Relaxed structures: Re3Te2Se2Br

Sheets with different numbers of (001) layers were taken from layered Re3Te2Se2Br, stacked as in the bulk. Indices refer to the conventional cell of the ordered crystal (P-1). Each sheet stands free in vacuum, and its atoms and in-plane lattice relaxed.

A sheet of Re3Te2Se2Br (P-1), 1 layer, relaxed in PBE+D3(BJ) (VASP):
16
Lattice="6.8263 -0.0284 0 -0.6869 6.6285 0 0 0 21.2587" pbc="T T F"
Br 2.195 1.404 6.477
Se 0.343 4.141 8.116
Te 6.132 0.577 8.598
Re 1.576 2.06 8.841
Te 3.779 3.635 8.905
Se 2.944 0.124 9.737
Re 6.19 2.845 10.076
Re 1.565 4.314 10.328
Re 0.686 0.739 10.931
Re 2.887 2.18 11.183
Se 6.134 4.901 11.521
Te 5.299 1.389 12.354
Re 0.675 2.993 12.417
Te 2.946 4.448 12.661
Se 1.909 0.912 13.143
Br 0.056 3.649 14.782

A sheet of Re3Te2Se2Br (P-1), 2 layers, relaxed in PBE+D3(BJ) (VASP):
32
Lattice="6.8275 -0.0144 0 -0.6735 6.6336 0 0 0 29.9839" pbc="T T F"
Br 2.203 1.432 6.452
Se 0.349 4.176 8.076
Te 6.132 0.622 8.567
Re 1.575 2.092 8.812
Te 3.775 3.671 8.874
Se 2.934 0.153 9.718
Re 6.189 2.894 10.037
Re 1.561 4.348 10.295
Re 0.675 0.771 10.904
Re 2.874 2.214 11.158
Se 6.125 4.949 11.492
Te 5.288 1.455 12.302
Re 0.663 3.025 12.38
Te 2.93 4.48 12.639
Se 1.894 0.946 13.125
Br 0.027 3.689 14.744
Br 4.497 6.436 15.24
Se 3.304 2.545 16.859
Te 1.594 5.645 17.345
Re 4.535 0.467 17.604
Te -0.09 2.037 17.682
Se 5.226 5.161 18.492
Re 2.324 1.277 18.826
Re 4.522 2.72 19.08
Re 2.963 5.778 19.689
Re 5.836 0.583 19.947
Se 2.263 3.339 20.266
Te 0.749 6.454 21.11
Re 3.622 1.399 21.171
Te 5.893 2.855 21.417
Se 4.175 5.949 21.908
Br 2.994 2.06 23.532
